Relaxed structures: TiSnS4

In TiSnS4, one Sn atom in 4 was replaced by Ga or Nb. All runs used one cell of 24 atoms, in which the atoms and the lattice relaxed.

Ga substituting for Sn in TiSnS4 (P2/m), 1 in 4, relaxed in PBE+D3(BJ):
{"group": "C2/m", "cell": {"a": 10.978, "b": 14.017, "c": 8.145, "beta": 130.23}, "sites": [["Ga", "2a", 0, 0, 0], ["S", "4i", 0.1996, 0.5, 0.6584], ["S", "4i", 0.2013, 0, 0.6553], ["S", "8j", 0.0367, 0.3738, 0.8121], ["S", "8j", 0.0378, 0.1186, 0.8218], ["S", "8j", 0.1985, 0.2486, 0.6541], ["Sn", "2b", 0, 0.5, 0], ["Sn", "4g", 0, 0.2483, 0], ["Ti", "8j", 0.246, 0.1232, 0.4877]]}

Nb substituting for Sn in TiSnS4 (P2/m), 1 in 4, relaxed in PBE+D3(BJ):
{"group": "C2/m", "cell": {"a": 11.209, "b": 14.099, "c": 8.276, "beta": 132.3}, "sites": [["Nb", "2a", 0, 0, 0], ["S", "4i", 0.1978, 0, 0.6487], ["S", "4i", 0.2095, 0.5, 0.6713], ["S", "8j", 0.0331, 0.3774, 0.8072], ["S", "8j", 0.0453, 0.1206, 0.832], ["S", "8j", 0.199, 0.2498, 0.6495], ["Sn", "2b", 0, 0.5, 0], ["Sn", "4g", 0, 0.2549, 0], ["Ti", "8j", 0.2398, 0.1236, 0.486]]}
